Relaxed structures: SiSn

The amount of P in SiSn was varied, by putting it in place of one Si atom (next to 4 Sn) in cells of 32 and 8 atoms. In each cell the atoms and the lattice relaxed.

SiSn (R3m), relaxed in PBEsol (CP2K):
{"group": "R3m", "cell": {"a": 4.264, "c": 42.326}, "sites": [["Si", "3a", 0, 0, 0.1335], ["Si", "3a", 0, 0, 0.6199], ["Si", "3a", 0, 0, 0.8145], ["Si", "3a", 0, 0, 0.8703], ["Sn", "3a", 0, 0, 0.0715], ["Sn", "3a", 0, 0, 0.3076], ["Sn", "3a", 0, 0, 0.3751], ["Sn", "3a", 0, 0, 0.5577]]}

P substituting for Si (next to 4 Sn) in SiSn (R3m), 6.25% P, relaxed in PBE (VASP):
{"group": "R3m", "cell": {"a": 8.551, "c": 42.317}, "sites": [["P", "3a", 0, 0, 0.8802], ["Si", "3a", 0, 0, 0.3669], ["Si", "3a", 0, 0, 0.6298], ["Si", "3a", 0, 0, 0.6857], ["Si", "9b", 0.0013, 0.5006, 0.6854], ["Si", "9b", 0.0019, 0.501, 0.8802], ["Si", "9b", 0.1671, 0.3342, 0.7003], ["Si", "9b", 0.1672, 0.3344, 0.9628], ["Sn", "3a", 0, 0, 0.1247], ["Sn", "3a", 0, 0, 0.192], ["Sn", "3a", 0, 0, 0.4291], ["Sn", "3a", 0, 0, 0.9427], ["Sn", "9b", 0.0036, 0.5018, 0.192], ["Sn", "9b", 0.167, 0.3339, 0.2756], ["Sn", "9b", 0.1671, 0.3343, 0.7622], ["Sn", "9b", 0.1673, 0.3346, 0.4578]]}

P substituting for Si (next to 4 Sn) in SiSn (R3m), 6.25% P, relaxed in PBEsol (CP2K):
{"group": "R3m", "cell": {"a": 8.536, "c": 42.24}, "sites": [["P", "3a", 0, 0, 0.3805], ["Si", "3a", 0, 0, 0.13], ["Si", "3a", 0, 0, 0.1858], ["Si", "3a", 0, 0, 0.8662], ["Si", "9b", 0.0011, 0.5006, 0.1856], ["Si", "9b", 0.0021, 0.5011, 0.3805], ["Si", "9b", 0.1669, 0.3339, 0.1996], ["Si", "9b", 0.1672, 0.3344, 0.4631], ["Sn", "3a", 0, 0, 0.4432], ["Sn", "3a", 0, 0, 0.6246], ["Sn", "3a", 0, 0, 0.6921], ["Sn", "3a", 0, 0, 0.9287], ["Sn", "9b", 0.0039, 0.502, 0.6921], ["Sn", "9b", 0.167, 0.334, 0.776], ["Sn", "9b", 0.1671, 0.3342, 0.2617], ["Sn", "9b", 0.1674, 0.3347, 0.9577]]}

P substituting for Si (next to 4 Sn) in SiSn (R3m), 25% P, relaxed in PBE (VASP):
8
Lattice="4.0482 0 0 -2.0241 -3.5059 0 0 2.3373 -16.7497" pbc="T T T"
Sn 0 0 -14.877
P 2.024 1.169 -13.601
Sn 2.024 1.169 -11.061
Si 2.024 -1.169 -10.071
Si 2.024 -1.169 -7.712
Si 0 0 -6.985
Sn 0 0 -4.358
Sn 0 -2.337 -2.519

P substituting for Si (next to 4 Sn) in SiSn (R3m), 25% P, relaxed in PBEsol (CP2K):
8
Lattice="4.0323 0 0 -2.0162 -3.4921 0 0 2.3281 -16.4086" pbc="T T T"
Sn 0 0 -14.722
P 2.016 1.164 -13.435
Sn 2.016 1.164 -10.884
Si 2.016 -1.164 -9.883
Si 2.016 -1.164 -7.532
Si 0 0 -6.812
Sn 0 0 -4.174
Sn 0 -2.328 -2.293
